Relaxed structures: YVO4

In YVO4, one Y atom in 8 was replaced by Er, Lu or Pb. All runs used one cell of 48 atoms, in which the atoms and the lattice relaxed.

YVO4 (I41/a), relaxed in PBEsol:
{"group": "I4_1/a", "origin": 2, "cell": {"a": 5.005, "c": 11.131}, "sites": [["O", "16f", 0.1456, 0.4955, 0.794], ["V", "4a", 0, 0.25, 0.125], ["Y", "4b", 0, 0.25, 0.625]]}

Er substituting for Y in YVO4 (I41/a), 1 in 8, spin-polarized, relaxed in PBEsol:
{"group": "I-4", "cell": {"a": 7.076, "c": 22.241}, "sites": [["Er", "2d", 0, 0.5, 0.75], ["O", "8g", 0.0492, 0.696, 0.3344], ["O", "8g", 0.05, 0.6952, 0.834], ["O", "8g", 0.0501, 0.1959, 0.5845], ["O", "8g", 0.0505, 0.1954, 0.0848], ["O", "8g", 0.0536, 0.7992, 0.7093], ["O", "8g", 0.0536, 0.8, 0.2096], ["O", "8g", 0.0545, 0.2998, 0.9595], ["O", "8g", 0.0546, 0.3001, 0.4595], ["V", "4e", 0, 0, 0.2503], ["V", "4f", 0, 0.5, 0.5], ["V", "8g", 0.2497, 0.25, 0.6254], ["Y", "2a", 0, 0, 0], ["Y", "2b", 0, 0, 0.5], ["Y", "2c", 0, 0.5, 0.25], ["Y", "8g", 0.2494, 0.25, 0.8748]]}

Lu substituting for Y in YVO4 (I41/a), 1 in 8, relaxed in PBEsol:
{"group": "I-4", "cell": {"a": 7.069, "c": 22.219}, "sites": [["Lu", "2d", 0, 0.5, 0.75], ["O", "8g", 0.0488, 0.6976, 0.3339], ["O", "8g", 0.0496, 0.6932, 0.8337], ["O", "8g", 0.0502, 0.1958, 0.5847], ["O", "8g", 0.0508, 0.1954, 0.085], ["O", "8g", 0.0525, 0.8002, 0.209], ["O", "8g", 0.0536, 0.7968, 0.7104], ["O", "8g", 0.0547, 0.2997, 0.9595], ["O", "8g", 0.0549, 0.3, 0.4594], ["V", "4e", 0, 0, 0.25], ["V", "4f", 0, 0.5, 0.0001], ["V", "8g", 0.2494, 0.2503, 0.6257], ["Y", "2a", 0, 0, 0], ["Y", "2b", 0, 0, 0.5], ["Y", "2c", 0, 0.5, 0.25], ["Y", "8g", 0.2492, 0.2506, 0.8746]]}

Pb substituting for Y in YVO4 (I41/a), 1 in 8, relaxed in PBEsol:
{"group": "I-4", "cell": {"a": 7.091, "c": 22.388}, "sites": [["O", "8g", 0.0486, 0.197, 0.0834], ["O", "8g", 0.0487, 0.1947, 0.5841], ["O", "8g", 0.0503, 0.6932, 0.3355], ["O", "8g", 0.0505, 0.7021, 0.8368], ["O", "8g", 0.0533, 0.2996, 0.4597], ["O", "8g", 0.0537, 0.3004, 0.9597], ["O", "8g", 0.0547, 0.8065, 0.7077], ["O", "8g", 0.0571, 0.7988, 0.2098], ["Pb", "2d", 0, 0.5, 0.75], ["V", "4e", 0, 0, 0.2491], ["V", "4f", 0, 0.5, 0], ["V", "8g", 0.248, 0.7492, 0.3765], ["Y", "2a", 0, 0, 0], ["Y", "2b", 0, 0, 0.5], ["Y", "2c", 0, 0.5, 0.25], ["Y", "8g", 0.2486, 0.749, 0.1242]]}
